Relaxed structures: BaSrPd4As4

In BaSrPd4As4, every As atom was replaced by P, Sb or Bi. Each began in the structure of BaSrPd4As4, and the atoms and the lattice relaxed within its symmetry.

BaSrPd4Sb4 (C2/m), held on the lattice of BaSrPd4As4, relaxed in PBE:
{"group": "C2/m", "cell": {"a": 11.332, "b": 4.492, "c": 9.016, "beta": 113.38}, "sites": [["Ba", "2c", 0, 0, 0.5], ["Pd", "4i", 0.2443, 0, 0.8553], ["Pd", "4i", 0.2457, 0, 0.3421], ["Sb", "4i", 0.1236, 0.5, 0.8358], ["Sb", "4i", 0.1368, 0.5, 0.3396], ["Sr", "2a", 0, 0, 0]]}
